Trigonal Ga4Al3Sb4As3 from first principles

Ga4Al3Sb4As3 was built from Ga4Al3P4As3 (R3m; itself made from GaP by substitution) by replacing P by Sb.

The geometry is from r2SCAN (our DFT code, 500 eV cutoff) under symmetry constraints. Single-point runs followed with the hybrid HSE06 (our DFT code). Values from PBEsol (our DFT code) follow a separate relaxation.

Computing times, on virtual CPUs of a shared AMD EPYC server
Method | k-points | One run
r2SCAN (our DFT code) | 7×7×7 | 2.7 min on 2 CPUs
r2SCAN (VASP) | 7×7×7 | not given
PBEsol (our DFT code) | 7×7×7 | 3.3 min on 1 CPU
r2SCAN+rVV10+SOC (our DFT code) | 7×7×7 | 2.8 min on 8 CPUs
TASK (VASP) | 7×7×7 | not given
HISS (our DFT code) | 4×4×4 | 2.8 min on 6 CPUs
HSE06 (our DFT code) | 7×7×7 | 1.8 min on 16 CPUs
One run is the wall time to compute the 14-atom cell from scratch, at fixed geometry with those k-points, plus any analysis of its bands, orbitals and charges, which differs between methods.

Spin-orbit coupling is left out of the properties listed below, though the crystal holds Sb.

data_Ga4Al3Sb4As3
_symmetry_space_group_name_H-M 'R3m'
_symmetry_Int_Tables_number 160
_cell_length_a 4.207
_cell_length_b 4.207
_cell_length_c 72.081
_cell_angle_alpha 90
_cell_angle_beta 90
_cell_angle_gamma 120
loop_
_atom_site_label
_atom_site_fract_x
_atom_site_fract_y
_atom_site_fract_z
Al1 0 0 0.1452
Al2 0 0 0.573
Al3 0 0 0.2842
Sb1 0 0 0.0322
Sb2 0 0 0.7486
Sb3 0 0 0.465
Sb4 0 0 0.1821
Ga1 0 0 0.9954
Ga2 0 0 0.712
Ga3 0 0 0.4284
Ga4 0 0 0.862
As1 0 0 0.8962
As2 0 0 0.6073
As3 0 0 0.3184

Property | Method and value
Band gap (eV) | r2SCAN gives 0.04, HSE06 gives 0.33, PBEsol gives 0.00
Formation energy (eV/atom) | r2SCAN gives −0.346, PBEsol gives −0.205
Volume per atom (Å³) | r2SCAN gives 26.30, PBEsol gives 26.11
Harmonic-mean electron mass (m_e) | HSE06 gives 0.077
Harmonic-mean hole mass (m_e) | HSE06 gives 0.15

The r2SCAN gap is so narrow that the bands may be crossed or inverted. The hybrid HISS in our DFT code disagrees on the band gap, giving 0.62 eV.

At 0 K, the machine-learned potential MACE-MPA-0 finds no imaginary vibration in a supercell of 56 atoms.